Computed properties of Tl2SnPbSe3 (Cm)

This crystal was modelled from Tl2Pb2S3 (C2/m) by replacing 50% of the Pb by Sn in an ordered pattern, then replacing S by Se.

The DFT code relaxed the cell in r2SCAN, with the DFT code's soft PAW datasets, plane waves to 500 eV, Gaussian smearing of 0.1 eV. A copy was also relaxed with the hybrid HSE06 and PBEsol.

Computing times, on virtual CPUs of a shared Intel Xeon server
Method | k-points | One run
r2SCAN | 9×9×5 | 4 min on 2 CPUs
PBEsol | 9×9×5 | 4.4 min on 2 CPUs
HSE06 | 9×9×5 | 3.5 min on 12 CPUs
One run is the wall time to compute the 7-atom cell from scratch, at fixed geometry with those k-points, plus any analysis of its bands, orbitals and charges, which differs between methods.

Spin-orbit coupling is left out of the properties listed below, though the crystal holds Pb and Tl.

data_Tl2SnPbSe3
_symmetry_space_group_name_H-M 'Cm'
_symmetry_Int_Tables_number 8
_cell_length_a 14.41
_cell_length_b 4.312
_cell_length_c 6.984
_cell_angle_alpha 90
_cell_angle_beta 94.32
_cell_angle_gamma 90
loop_
_atom_site_label
_atom_site_fract_x
_atom_site_fract_y
_atom_site_fract_z
Se1 0.9926 0 0.002
Se2 0.2741 0 0.7801
Se3 0.7278 0 0.2351
Tl1 0.1101 0 0.3951
Tl2 0.8893 0 0.5889
Sn1 0.3722 0 0.1257
Pb1 0.6338 0 0.8731

Band gap (eV): r2SCAN gives 0.43, HSE06 gives 0.61, PBEsol gives 0.00
Formation energy (eV/atom): r2SCAN gives −0.500, HSE06 gives −0.454, PBEsol gives −0.397
Volume per atom (Å³): r2SCAN gives 30.91, HSE06 gives 31.43, PBEsol gives 28.90
Harmonic-mean electron mass (m_e): r2SCAN gives 0.181, HSE06 gives 0.182
Harmonic-mean hole mass (m_e): r2SCAN gives 0.19, HSE06 gives 0.18
Highest TO phonon at Γ (cm⁻¹): r2SCAN gives 173, PBEsol gives 167

r2SCAN+rVV10 in a DFT program has no result, as its electronic state failed the program's own checks.

At 0 K, r2SCAN finds a vibration that is very soft or unstable, though PBEsol finds no imaginary vibration at the zone centre.